Relaxed structures: PdAu

Films of PdAu with (100) faces were cut to different thicknesses. Each has the bulk's composition, and bare surfaces. Indices refer to the conventional cell of the ordered crystal (P4/nmm). On the cubic axes of the simpler crystal in which Pd and Au aren't told apart, (100) is of the type {110}. The in-plane lattice was held at the bulk's, and all atoms relaxed.

The (100) surface of PdAu (P4/nmm), 4.3 Å film, relaxed in PBE (VASP):
6
Lattice="2.8703 0 0 0 8.0611 0 0 0 15.862" pbc="T T F"
Au 0 4.098 6.481
Pd 0 8.006 6.621
Au 1.435 2.02 7.931
Pd 1.435 6.026 7.931
Pd 0 8.006 9.241
Au 0 4.098 9.381

The (100) surface of PdAu (P4/nmm), 5.7 Å film, relaxed in PBE (VASP):
8
Lattice="2.8703 0 0 0 8.0611 0 0 0 17.293" pbc="T T F"
Pd 0 7.139 6.474
Au 1.435 1.506 6.809
Au 0 3.916 6.969
Pd 1.435 5.805 8.376
Pd 0 0.24 8.917
Au 1.435 2.13 10.324
Au 0 4.54 10.484
Pd 1.435 6.968 10.819

The (100) surface of PdAu (P4/nmm), 7.2 Å film, relaxed in PBE (VASP):
10
Lattice="2.8703 0 0 0 8.0611 0 0 0 18.724" pbc="T T F"
Au 0 4.163 6.477
Pd 0 7.948 6.681
Au 1.435 2.007 7.76
Pd 1.435 6.041 7.954
Pd 0 0.024 9.362
Au 0 4.006 9.362
Pd 1.435 6.041 10.77
Au 1.435 2.007 10.964
Pd 0 7.948 12.043
Au 0 4.163 12.247

The (100) surface of PdAu (P4/nmm), 8.6 Å film, relaxed in PBE (VASP):
12
Lattice="2.8703 0 0 0 8.0611 0 0 0 20.155" pbc="T T F"
Au 0 4.146 6.52
Pd 0 7.906 6.626
Au 1.435 1.968 7.732
Pd 1.435 6.035 7.988
Pd 0 8.03 9.336
Au 0 4.055 9.412
Au 1.435 1.991 10.743
Pd 1.435 6.077 10.819
Pd 0 0.011 12.167
Au 0 4.078 12.423
Pd 1.435 6.201 13.529
Au 1.435 1.9 13.635
